Relaxed structures: Li3N

One point defect at a time was put into Li3N: Li vacancy (6-fold site); N vacancy; Li interstitial. The perfect cell has 32 atoms. Its lattice was held, and the atoms relaxed.

Li3N (P6/mmm), relaxed in PBEsol (VASP):
{"group": "P6/mmm", "cell": {"a": 3.609, "c": 3.849}, "sites": [["Li", "1b", 0, 0, 0.5], ["Li", "2c", "1/3", "2/3", 0], ["N", "1a", 0, 0, 0]]}

A neutral Li vacancy (6-fold site) in Li3N (P6/mmm), 32-atom cell, spin-polarized, relaxed in PBEsol (VASP):
{"group": "P-6m2", "cell": {"a": 7.218, "c": 7.699}, "sites": [["Li", "1c", "1/3", "2/3", 0], ["Li", "1d", "1/3", "2/3", 0.5], ["Li", "1f", "2/3", "1/3", 0.5], ["Li", "2g", 0, 0, 0.2495], ["Li", "3j", 0.1587, 0.3174, 0], ["Li", "3j", 0.4187, 0.2094, 0], ["Li", "3k", 0.1664, 0.3328, 0.5], ["Li", "3k", 0.3339, 0.167, 0.5], ["Li", "6n", 0.0085, 0.5042, 0.2501], ["N", "1a", 0, 0, 0], ["N", "1b", 0, 0, 0.5], ["N", "3j", 0.0185, 0.5092, 0], ["N", "3k", 0.0009, 0.5004, 0.5]]}

A neutral N vacancy in Li3N (P6/mmm), 32-atom cell, spin-polarized, relaxed in PBEsol (VASP):
31
Lattice="7.2183 0 0 -3.6091 6.2512 0 0 0 7.6985" pbc="T T T"
N 3.597 0.039 0.036
N 1.81 3.121 0.036
N 5.372 3.113 0.036
Li 5.394 1.051 0.147
Li 1.793 1.054 0.155
Li 3.591 4.169 0.155
Li 0.027 4.15 1.033
Li 7.198 0.01 1.954
Li 3.596 0.212 1.959
Li 1.989 3.017 1.96
Li 5.222 3.028 1.959
Li -0.016 2.128 3.609
Li -1.785 5.196 3.6
Li 1.757 5.198 3.609
N 7.204 0.006 3.793
Li 3.599 2.088 3.821
N 3.595 0.014 3.86
N 1.797 3.128 3.856
N 5.392 3.128 3.86
Li 1.761 1.032 3.99
Li 5.43 1.03 4.016
Li 3.594 4.207 3.99
Li -0.014 4.173 4.186
Li -3.607 6.248 5.654
Li 3.577 0.128 5.768
Li 1.9 3.068 5.765
Li 5.285 3.086 5.768
Li -0.019 2.486 7.311
Li 1.445 5.022 7.311
Li -1.47 5.014 7.363
Li 3.594 2.09 7.566

A neutral Li interstitial in Li3N (P6/mmm), 32-atom cell, spin-polarized, relaxed in PBEsol (VASP):
{"group": "Amm2", "cell": {"a": 7.699, "b": 7.218, "c": 12.502}, "sites": [["Li", "2a", 0, 0, 0.0038], ["Li", "2a", 0, 0, 0.3116], ["Li", "2a", 0, 0, 0.519], ["Li", "2b", 0.5, 0, 0.5069], ["Li", "2b", 0.5, 0, 0.9978], ["Li", "4c", 0.2406, 0, 0.1674], ["Li", "4c", 0.2605, 0, 0.6666], ["Li", "4c", 0.2606, 0, 0.8369], ["Li", "4c", 0.3079, 0, 0.3358], ["Li", "4d", 0, 0.2044, 0.7345], ["Li", "4e", 0.5, 0.2413, 0.7485], ["Li", "8f", 0.2231, 0.2469, 0.4155], ["Li", "8f", 0.2607, 0.2462, 0.0813], ["N", "4c", 0.2481, 0, 0.4989], ["N", "4c", 0.2483, 0, 0.9997], ["N", "8f", 0.245, 0.244, 0.2516]]}
